Relaxed structures: RhPt

One point defect at a time was put into RhPt: Pt-on-Rh antisite; Pt vacancy. The perfect cell has 32 atoms. Its lattice was held, and the atoms relaxed.

RhPt (I41/amd), relaxed in r2SCAN:
{"group": "I4_1/amd", "origin": 2, "cell": {"a": 3.867, "c": 7.756}, "sites": [["Pt", "4b", 0, 0.25, 0.375], ["Rh", "4a", 0, 0.25, 0.875]]}

A neutral Pt-on-Rh antisite in RhPt (I41/amd), 32-atom cell, relaxed in r2SCAN:
{"group": "P-4m2", "cell": {"a": 7.734, "c": 7.756}, "sites": [["Pt", "1a", 0, 0, 0], ["Pt", "1c", 0.5, 0.5, 0.5], ["Pt", "1d", 0, 0, 0.5], ["Pt", "2g", 0, 0.5, 0.4998], ["Pt", "4h", 0.2515, 0.2515, 0], ["Pt", "4j", 0, 0.2516, 0.2516], ["Pt", "4k", 0.2503, 0.5, 0.7496], ["Rh", "1b", 0.5, 0.5, 0], ["Rh", "2g", 0, 0.5, 0], ["Rh", "4i", 0.2505, 0.2505, 0.5], ["Rh", "4j", 0, 0.2521, 0.7479], ["Rh", "4k", 0.2507, 0.5, 0.2504]]}

A neutral Pt-on-Rh antisite in RhPt (I41/amd), 32-atom cell, relaxed in PBEsol:
{"group": "P-4m2", "cell": {"a": 7.692, "c": 7.71}, "sites": [["Pt", "1a", 0, 0, 0], ["Pt", "1c", 0.5, 0.5, 0.5], ["Pt", "1d", 0, 0, 0.5], ["Pt", "2g", 0, 0.5, 0.4999], ["Pt", "4h", 0.2514, 0.2514, 0], ["Pt", "4j", 0, 0.2515, 0.2515], ["Pt", "4k", 0.2503, 0.5, 0.7496], ["Rh", "1b", 0.5, 0.5, 0], ["Rh", "2g", 0, 0.5, 0], ["Rh", "4i", 0.2505, 0.2505, 0.5], ["Rh", "4j", 0, 0.2519, 0.7481], ["Rh", "4k", 0.2506, 0.5, 0.2504]]}

A neutral Pt vacancy in RhPt (I41/amd), 32-atom cell, relaxed in r2SCAN:
{"group": "P-4m2", "cell": {"a": 7.734, "c": 7.756}, "sites": [["Pt", "1b", 0.5, 0.5, 0], ["Pt", "2g", 0, 0.5, 0.9999], ["Pt", "4i", 0.2486, 0.2486, 0.5], ["Pt", "4j", 0, 0.243, 0.2431], ["Pt", "4k", 0.2492, 0.5, 0.7505], ["Rh", "1c", 0.5, 0.5, 0.5], ["Rh", "1d", 0, 0, 0.5], ["Rh", "2g", 0, 0.5, 0.5001], ["Rh", "4h", 0.2463, 0.2463, 0], ["Rh", "4j", 0, 0.2453, 0.7549], ["Rh", "4k", 0.2477, 0.5, 0.2495]]}

A neutral Pt vacancy in RhPt (I41/amd), 32-atom cell, relaxed in PBEsol:
{"group": "P-4m2", "cell": {"a": 7.692, "c": 7.71}, "sites": [["Pt", "1b", 0.5, 0.5, 0], ["Pt", "2g", 0, 0.5, 0], ["Pt", "4i", 0.2487, 0.2487, 0.5], ["Pt", "4j", 0, 0.2434, 0.2435], ["Pt", "4k", 0.2494, 0.5, 0.7504], ["Rh", "1c", 0.5, 0.5, 0.5], ["Rh", "1d", 0, 0, 0.5], ["Rh", "2g", 0, 0.5, 0.5003], ["Rh", "4h", 0.2469, 0.2469, 0], ["Rh", "4j", 0, 0.2461, 0.7543], ["Rh", "4k", 0.2479, 0.5, 0.2497]]}
